Orthorhombic Zr10Cu4InGa from first principles

This crystal was derived from Zr5Cu2Al (I4/mmm) by replacing Al by In, then replacing 50% of the In by Ga in an ordered pattern.

VASP relaxed the cell in r2SCAN, with PBE PAW potentials (Cu, Ga_d, Zr_sv, In_d), a 500 eV cutoff, Gaussian smearing of 0.1 eV. A copy was also relaxed with PBEsol (VASP) and the machine-learned potential PET-MAD-S 1.6.

Computing times, on virtual CPUs of a shared Intel Xeon server
Method | k-points | One run
r2SCAN (VASP) | 5×5×5 | not given
r2SCAN (GPAW) | 5×5×5 | 51 min on 8 CPUs
PBEsol (VASP) | 5×5×5 | not given
PET-MAD-S 1.6 | n/a | under 1 s on 1 CPU
One run is the wall time to compute the 16-atom cell from scratch, at fixed geometry with those k-points, plus any analysis of its bands, orbitals and charges, which differs between methods.

The density of states is a broadened average over interpolated bands, and can be 20% or more from the value at the Fermi level itself.

The crystal is orthorhombic (Cmmm). Its primitive cell in fractional coordinates:
a, b, c = 6.125, 6.122, 8.782 Å; α, β, γ = 90°, 69.59°, 90°
Ga 0.5 0 0
In 0 0.5 0
Cu 0.2522 0 0.4956
Cu 0.7538 0.5 0.4924
Cu 0.2462 0.5 0.5076
Cu 0.7478 0 0.5044
Zr 0 0 0
Zr 0.5 0.5 0
Zr 0.8845 0.248 0.726
Zr 0.3895 0.752 0.726
Zr 0.6105 0.248 0.274
Zr 0.1155 0.752 0.274
Zr 0.3895 0.248 0.726
Zr 0.8845 0.752 0.726
Zr 0.1155 0.248 0.274
Zr 0.6105 0.752 0.274

At 0 K, PET-MAD-S 1.6 finds no imaginary vibration in a supercell of 64 atoms. Its r2SCAN energy of mixing from Zr5Cu2In and Zr5Cu2Ga in the I4/mmm structure is +5 meV/atom.

Method | Formation energy (eV/atom) | Volume per atom (Å³) | Bulk modulus (GPa) | Density of states within 0.4 eV of E_F (states/eV per atom)
r2SCAN | −0.205 | 19.29 | n/a | 0.83
PBEsol | −0.218 | 18.67 | n/a | 0.86
PET-MAD-S 1.6 | −0.206 | 19.17 | 104 | n/a

It has no band gap in r2SCAN, and the states at the Fermi level are mainly Zr d.